NaSr2Nb3O10 (P4/mmm)

This crystal was built from CsSr2Nb3O10 (P4/mmm) by replacing Cs by Na.

We optimised the atoms and lattice with plane-wave r2SCAN, keeping the symmetry. We then ran the hybrid HSE06 on the result. For comparison we relaxed it with PBEsol and the machine-learned potential SevenNet-l3i5.

Computing times, on virtual CPUs of a shared Intel Xeon server
Method | k-points | One run
r2SCAN | 7×7×2 | 2.4 min on 1 CPU
PBEsol | 7×7×2 | 95 s on 1 CPU
HSE06 | 4×4×1 | 1.8 min on 1 CPU
SevenNet-l3i5 | n/a | 2.1 s on 1 CPU
One run is the wall time to compute the 16-atom cell from scratch, at fixed geometry with those k-points, plus any analysis of its bands, orbitals and charges, which differs between methods.

A machine-learned potential finds that this structure, once disturbed, distorts and gains at least 51 meV per atom.

The crystal is tetragonal (P4/mmm). Its primitive cell in POSCAR format:
NaSr2Nb3O10
1.0
3.917 0 0
0 3.917 0
0 0 15.1159
O Sr Nb Na
10 2 3 1
Direct
0 0.5 0.5
0.5 0 0.5
0.5 0.5 0.0927
0.5 0.5 0.9073
0.5 0.5 0.3707
0.5 0.5 0.6293
0 0.5 0.2374
0 0.5 0.7626
0.5 0 0.2374
0.5 0 0.7626
0 0 0.3526
0 0 0.6474
0.5 0.5 0.5
0.5 0.5 0.2093
0.5 0.5 0.7907
0 0 0

Na has 8 O at 3.10 Å.

Band gap (eV): r2SCAN gives 2.02, HSE06 gives 2.93, PBEsol gives 1.54
Formation energy (eV/atom): r2SCAN gives −2.989, PBEsol gives −2.806, SevenNet-l3i5 gives −2.656
Volume per atom (Å³): r2SCAN gives 14.49, PBEsol gives 14.34, SevenNet-l3i5 gives 15.14
Harmonic-mean electron mass (m_e): r2SCAN gives 0.436, PBEsol gives 0.401
Long-wavelength refractive index: r2SCAN gives 2.03, PBEsol gives 2.12
Highest TO phonon at Γ (cm⁻¹): r2SCAN gives 944, PBEsol gives 927, SevenNet-l3i5 gives 905

In r2SCAN the gap is indirect; the valence edge is mainly O p; the conduction edge is mainly Nb d.

At 0 K, r2SCAN finds it unstable, with imaginary vibration at the zone centre (down to 115i cm⁻¹).